Li6Be3SiGe2 (Imm2)

Li6Be3SiGe2 was built from Li2ZnSi (F-43m) by replacing Zn by Be, then replacing 66.7% of the Si by Ge in an ordered pattern.

Method
PBEsol: plane-wave DFT (GPAW), gave the structure
HSE06: hybrid DFT (VASP), relaxed for itself
SevenNet-l3i5: machine-learned potential, relaxed for itself
r2SCAN: meta-GGA DFT (GPAW), relaxed for itself

Computing times, on virtual CPUs of a shared Intel Xeon server
Method | k-points | One run
PBEsol (GPAW) | 7×7×7 | 40 s on 2 CPUs
r2SCAN (GPAW) | 7×7×7 | 1.9 min on 2 CPUs
HSE06 (VASP) | 4×4×4 | not given
SevenNet-l3i5 | n/a | 1.1 s on 1 CPU
One run is the wall time to compute the 12-atom cell from scratch, at fixed geometry with those k-points, plus any analysis of its bands, orbitals and charges, which differs between methods. Semilocal runs correct the energies, forces and stresses of HSE06 (VASP) for a coarse k-mesh, and a single run's time leaves them out.

The HSE06 k-mesh is coarse, which can put its gap about 0.05 eV off.

Properties
Property | Method and value
Band gap (eV) | PBEsol gives 0.19, HSE06 gives 0.63, r2SCAN gives 0.40
Formation energy (eV/atom) | PBEsol gives −0.205, HSE06 gives −0.226, SevenNet-l3i5 gives −0.218, r2SCAN gives −0.207
Volume per atom (Å³) | PBEsol gives 12.10, HSE06 gives 11.95, SevenNet-l3i5 gives 12.41, r2SCAN gives 12.19
Bulk modulus (GPa) | PBEsol gives 63, SevenNet-l3i5 gives 70, r2SCAN gives 63
Harmonic-mean hole mass (m_e) | r2SCAN gives 0.12
Shear modulus (GPa) | PBEsol gives 59, SevenNet-l3i5 gives 30, r2SCAN gives 60
Debye temperature from elasticity (K) | PBEsol gives 656, SevenNet-l3i5 gives 481, r2SCAN gives 663

Stability
At 0 K, PBEsol finds no imaginary vibration at the zone centre.

Structure
The crystal is orthorhombic, Imm2 (No. 44), with a = 4.091 Å, b = 12.273 Å, c = 5.784 Å. Its sites are Li 2a (0, 0, 0.999), 4d (0, 0.3340, 0.001), 2b (1/2, 0, 0.252), 4d (0, 0.1674, 0.749); Ge 4d (0, 0.1665, 0.250); Si 2b (0, 1/2, 0.251); Be 4d (0, 0.3357, 0.497), 2a (0, 0, 0.506).